Co2AuCu (P4/mmm)

Co2AuCu was derived from Ni2AuZn (P4/mmm) by replacing Zn by Cu, then replacing Ni by Co.

Structure relaxed by r2SCAN in our DFT code. Relaxed separately: the hybrid HSE06 (our DFT code), PBEsol (our DFT code) and the machine-learned potential PET-OMat-S.

Computing times, on virtual CPUs of a shared AMD EPYC server
Method | k-points | One run
r2SCAN (our DFT code) | 10×10×10 | 59 s on 1 CPU
r2SCAN (VASP) | 10×10×10 | not given
PBEsol (our DFT code) | 10×10×10 | 79 s on 1 CPU
TPSS (VASP) | 10×10×10 | not given
r2SCAN+SOC (VASP) | 10×10×10 | not given
r2SCAN-L (VASP) | 10×10×10 | not given
HSE06 (our DFT code) | 8×8×8 | 41 s on 6 CPUs
PET-OMat-S | n/a | under 1 s on 1 CPU
PBEsol+DMFT (w2dynamics) | 16×16×16 | not given
One run is the wall time to compute the 4-atom cell from scratch, at fixed geometry with those k-points, plus any analysis of its bands, orbitals and charges, which differs between methods. DMFT's k-points and times are for primitive cells, which can have fewer atoms, and one run covers its bands and all the iterations of its loop.

r2SCAN tends to overstate a metal's moments. The Fermi velocity is from interpolated bands, which at times puts it 10 to 20% too low. HSE06 tends to make a metal's bands too wide and its moments too large, so a GGA is often nearer to measurement. The density of states is a broadened average over interpolated bands, and can be 20% or more from the value at the Fermi level itself. The spins were started parallel, and another order may lie lower.

data_Co2AuCu
_symmetry_space_group_name_H-M 'P4/mmm'
_symmetry_Int_Tables_number 123
_cell_length_a 3.62
_cell_length_b 3.62
_cell_length_c 3.944
_cell_angle_alpha 90
_cell_angle_beta 90
_cell_angle_gamma 90
loop_
_atom_site_label
_atom_site_fract_x
_atom_site_fract_y
_atom_site_fract_z
Co1 0 0.5 0.5
Cu1 0.5 0.5 0
Au1 0 0 0

Property | r2SCAN | HSE06 | PBEsol | PET-OMat-S
Formation energy (eV/atom) | 0.160 | −0.079 | 0.211 | 0.198
Spin moment per atom (μB) | 0.96 | 1.06 | 0.87 | n/a
Volume per atom (Å³) | 12.92 | 13.69 | 12.43 | 13.02
Bulk modulus (GPa) | n/a | 132 | 196 | 167
Density of states at E_F (states/eV per atom) | 0.47 | 0.29 | 1.12 | n/a
Shear modulus (GPa) | n/a | 41 | 72 | 57
Debye temperature from elasticity (K) | n/a | 264 | 345 | 309
Highest phonon at Γ (cm⁻¹) | 237 | 233 | 244 | 226
Mean Fermi velocity (10⁵ m/s) | 4.7 | n/a | 2.6 | n/a

It has no band gap in r2SCAN, and the states at the Fermi level are mainly Co d. It has none in HSE06 either. Dynamical mean-field theory (PBEsol+DMFT in w2dynamics; U = 7.3 eV and J = 0.88 eV on Co d) describes the paramagnet at 600 K. Such results depend on U and J. The paramagnet is a metal whose quasiparticles are damped, so its mass enhancement is rough. It has a mass enhancement of 7.8 and unscreened d moments of up to 1.5 μB.

At 0 K, r2SCAN finds no imaginary vibration at the zone centre, though PET-OMat-S finds a vibration that is very soft or unstable. In r2SCAN it is unstable against its elements.